Relaxed structures: Ta2NbWCo8

In Ta2NbWCo8, every Nb atom was replaced by Ti or Mo. Each began in the structure of Ta2NbWCo8, and the atoms and the lattice relaxed within its symmetry.

Ta2NbWCo8 (P-4m2), relaxed in PBEsol (GPAW):
{"group": "P-4m2", "cell": {"a": 4.685, "c": 6.629}, "sites": [["Co", "4j", 0, 0.2473, 0.8737], ["Co", "4k", 0.2478, 0.5, 0.624], ["Nb", "1b", 0.5, 0.5, 0], ["Ta", "2g", 0, 0.5, 0.2571], ["W", "1d", 0, 0, 0.5]]}

Ta2NbWCo8 (P-4m2), relaxed in vdW-DF3-opt1 (Quantum ESPRESSO):
{"group": "P-4m2", "cell": {"a": 4.681, "c": 6.624}, "sites": [["Co", "4j", 0, 0.2472, 0.8738], ["Co", "4k", 0.2479, 0.5, 0.6241], ["Nb", "1b", 0.5, 0.5, 0], ["Ta", "2g", 0, 0.5, 0.2575], ["W", "1d", 0, 0, 0.5]]}

Ta2TiWCo8 (P-4m2), spin-polarized, relaxed in PBEsol (GPAW):
{"group": "P-4m2", "cell": {"a": 4.671, "c": 6.612}, "sites": [["Co", "4j", 0, 0.2492, 0.8742], ["Co", "4k", 0.2483, 0.5, 0.6246], ["Ta", "2g", 0, 0.5, 0.2528], ["Ti", "1b", 0.5, 0.5, 0], ["W", "1d", 0, 0, 0.5]]}

Ta2MoWCo8 (P-4m2), relaxed in PBEsol (GPAW):
{"group": "P-4m2", "cell": {"a": 4.665, "c": 6.597}, "sites": [["Co", "4j", 0, 0.2495, 0.8737], ["Co", "4k", 0.2488, 0.5, 0.6242], ["Mo", "1b", 0.5, 0.5, 0], ["Ta", "2g", 0, 0.5, 0.2472], ["W", "1d", 0, 0, 0.5]]}

Ta2MoWCo8 (P-4m2), relaxed in vdW-DF3-opt1 (Quantum ESPRESSO):
{"group": "P-4m2", "cell": {"a": 4.661, "c": 6.592}, "sites": [["Co", "4j", 0, 0.2495, 0.8737], ["Co", "4k", 0.2488, 0.5, 0.6241], ["Mo", "1b", 0.5, 0.5, 0], ["Ta", "2g", 0, 0.5, 0.247], ["W", "1d", 0, 0, 0.5]]}
